Relaxed structures: HfGeSi4N8

Biaxial strain was applied to HfGeSi4N8 in the (10-10) plane. Positive strain is tensile. Indices refer to the conventional cell of the ordered crystal (R3m). The atoms and the rest of the lattice relaxed, so that the only stress is the imposed one.

HfGeSi4N8 (R3m), -1% biaxial strain in the (10-10) plane, relaxed in LDA (VASP):
{"group": "Cm", "cell": {"a": 9.853, "b": 5.599, "c": 5.67, "beta": 125.11}, "sites": [["Ge", "2a", 0.4959, 0.5, 0.9855], ["Hf", "2a", 0.3795, 0, 0.1367], ["N", "2a", 0.117, 0.5, 0.852], ["N", "2a", 0.1217, 0, 0.8399], ["N", "2a", 0.1333, 0.5, 0.4014], ["N", "2a", 0.1351, 0, 0.4052], ["N", "4b", 0.3584, 0.2393, 0.8372], ["N", "4b", 0.3842, 0.2501, 0.4038], ["Si", "2a", 0.2546, 0.5, 0.2652], ["Si", "2a", 0.3738, 0, 0.6261], ["Si", "4b", 0.1269, 0.2482, 0.6279]]}

HfGeSi4N8 (R3m), -2% biaxial strain in the (10-10) plane, relaxed in LDA (VASP):
{"group": "Cm", "cell": {"a": 9.792, "b": 5.543, "c": 5.63, "beta": 124.34}, "sites": [["Ge", "2a", 0.4967, 0.5, 0.008], ["Hf", "2a", 0.3803, 0, 0.6231], ["N", "2a", 0.1171, 0.5, 0.381], ["N", "2a", 0.1228, 0, 0.4039], ["N", "2a", 0.1325, 0.5, 0.8651], ["N", "2a", 0.1349, 0, 0.8657], ["N", "4b", 0.358, 0.2404, 0.8798], ["N", "4b", 0.384, 0.2508, 0.3632], ["Si", "2a", 0.2537, 0.5, 0.2434], ["Si", "2a", 0.3731, 0, 0.1214], ["Si", "4b", 0.1274, 0.2485, 0.6262]]}

HfGeSi4N8 (R3m), -3% biaxial strain in the (10-10) plane, relaxed in LDA (VASP):
{"group": "Cm", "cell": {"a": 9.728, "b": 5.486, "c": 5.59, "beta": 123.5}, "sites": [["Ge", "2a", 0.4974, 0.5, 0.0099], ["Hf", "2a", 0.3812, 0, 0.6237], ["N", "2a", 0.1171, 0.5, 0.38], ["N", "2a", 0.124, 0, 0.4043], ["N", "2a", 0.1317, 0.5, 0.8653], ["N", "2a", 0.1347, 0, 0.8664], ["N", "4b", 0.3576, 0.2416, 0.8798], ["N", "4b", 0.3838, 0.2516, 0.3619], ["Si", "2a", 0.2529, 0.5, 0.2427], ["Si", "2a", 0.3724, 0, 0.1211], ["Si", "4b", 0.128, 0.2487, 0.6267]]}

HfGeSi4N8 (R3m), -3% biaxial strain in the (10-10) plane, other dimensions held, relaxed in LDA (VASP):
{"group": "Cm", "cell": {"a": 9.659, "b": 5.486, "c": 5.597, "beta": 124.55}, "sites": [["Ge", "2a", 0.4975, 0.5, 0.0079], ["Hf", "2a", 0.3796, 0, 0.623], ["N", "2a", 0.1178, 0.5, 0.3807], ["N", "2a", 0.1214, 0, 0.4027], ["N", "2a", 0.1337, 0.5, 0.866], ["N", "2a", 0.1343, 0, 0.8655], ["N", "4b", 0.3585, 0.2406, 0.8806], ["N", "4b", 0.3842, 0.2505, 0.3628], ["Si", "2a", 0.253, 0.5, 0.2437], ["Si", "2a", 0.3736, 0, 0.1218], ["Si", "4b", 0.1268, 0.2486, 0.6259]]}
